Monoclinic Sc2VFeO6 from first principles

This crystal was derived from ScVO3 (Pnma) by replacing 50% of the V by Fe in an ordered pattern.

How was it computed?
Our DFT code relaxed the cell in r2SCAN, with our DFT code's soft PAW datasets, plane waves to 500 eV, Gaussian smearing of 0.1 eV. A copy was also relaxed with the machine-learned potential MACE-MPA-0.

Computing times, on virtual CPUs of a shared AMD EPYC server
Method | k-points | One run
r2SCAN (our DFT code) | 6×5×7 | 2 min on 4 CPUs
r2SCAN (VASP) | 6×5×7 | not given
r2SCAN (our DFT code, second run) | 6×5×7 | 2.7 min on 6 CPUs
HSE06 (our DFT code) | 6×5×7 | 2.3 min on 16 CPUs
MACE-MPA-0 | n/a | under 1 s on 1 CPU
One run is the wall time to compute the 20-atom cell from scratch, at fixed geometry with those k-points, plus any analysis of its bands, orbitals and charges, which differs between methods.

r2SCAN tends to overstate a metal's moments. r2SCAN often misses the gap of magnetic compounds like this one. Bulk Sc2VFeO6 was computed with parallel spins. At its relaxed geometry under PBEsol, one antiparallel start ends about 20 meV per magnetic atom higher, and no other order was tried. That test may not hold for r2SCAN, which finds much larger moments.

Where are the atoms?
data_Sc2VFeO6
_symmetry_space_group_name_H-M 'P21/c'
_symmetry_Int_Tables_number 14
_cell_length_a 5.043
_cell_length_b 5.367
_cell_length_c 9.097
_cell_angle_alpha 90
_cell_angle_beta 123.5
_cell_angle_gamma 90
loop_
_atom_site_label
_atom_site_fract_x
_atom_site_fract_y
_atom_site_fract_z
O1 0.1047 0.0653 0.2491
O2 0.2638 0.6894 0.0757
O3 0.3898 0.1931 0.0715
Sc1 0.2759 0.429 0.2512
Fe1 0 0 0
V1 0.5 0 0.5

What is known of its stability?
At 0 K, MACE-MPA-0 finds no imaginary vibration in a supercell of 80 atoms.

What does the calculation predict?
Formation energy (eV/atom): r2SCAN gives −2.947
Spin moment per atom (μB): r2SCAN gives 0.67
Volume per atom (Å³): r2SCAN gives 10.27, MACE-MPA-0 gives 10.78
Bulk modulus (GPa): MACE-MPA-0 gives 153

It has no band gap in r2SCAN, and the states at the Fermi level are mainly Fe d and V d. OptB88-vdW in the program VASP disagrees on the spin moment per atom, giving 0.26 μB. PBEsol+DMFT in the program w2dynamics has no result, as it moved more charge than its fixed density allows.